Crystal record: TiPt2Cu (P4/mmm)

The starting structure is a calculated one from the Alexandria database (agm001115016).

How was it computed?
Our DFT code relaxed the cell in r2SCAN, with our DFT code's soft PAW datasets, plane waves to 500 eV, Gaussian smearing of 0.1 eV. That geometry also served for the hybrid HSE06 (our DFT code). A copy was also relaxed with PBEsol (our DFT code) and the machine-learned potential MACE-MPA-0.

Computing times, on virtual CPUs of a shared AMD EPYC server
Method | k-points | One run
r2SCAN (our DFT code) | 12×12×7 | 29 s on 1 CPU
r2SCAN (VASP) | 12×12×7 | not given
PBEsol (our DFT code) | 12×12×7 | 20 s on 1 CPU
TM (VASP) | 12×12×7 | not given
r2SCAN+SOC (our DFT code) | 12×12×7 | 69 s on 1 CPU
HSE06 (our DFT code) | 11×11×7 | 37 s on 6 CPUs
MACE-MPA-0 | n/a | under 1 s on 1 CPU
One run is the wall time to compute the 4-atom cell from scratch, at fixed geometry with those k-points, plus any analysis of its bands, orbitals and charges, which differs between methods.

The Fermi velocity is from interpolated bands, which at times puts it 10 to 20% too low. HSE06 tends to make a metal's bands too wide and its moments too large, so a GGA is often nearer to measurement. The density of states is a broadened average over interpolated bands, and can be 20% or more from the value at the Fermi level itself.

Where are the atoms?
{"space_group": "P4/mmm (No. 123)", "abc_angstrom": [3.242, 3.242, 5.51], "angles": [90, 90, 90], "sites": [["Ti", "1a", 0, 0, 0], ["Cu", "1b", 0, 0, 0.5], ["Pt", "2h", 0.5, 0.5, 0.2544]]}

What does the calculation predict?
Property | Method and value
Formation energy (eV/atom) | r2SCAN gives −0.768, PBEsol gives −0.704, MACE-MPA-0 gives −0.701
Volume per atom (Å³) | r2SCAN gives 14.48, PBEsol gives 14.24, MACE-MPA-0 gives 14.81
Density of states at E_F (states/eV per atom) | r2SCAN gives 0.35, HSE06 gives 0.27, PBEsol gives 0.38
Highest phonon at Γ (cm⁻¹) | PBEsol gives 264, MACE-MPA-0 gives 255
Mean Fermi velocity (10⁵ m/s) | r2SCAN gives 5.4, HSE06 gives 6.5, PBEsol gives 5.1

It has no band gap in r2SCAN, and the states at the Fermi level are mainly Ti d and Pt d. It has none in HSE06 either.

What is known of its stability?
At 0 K, PBEsol finds almost no stiffness against one strain.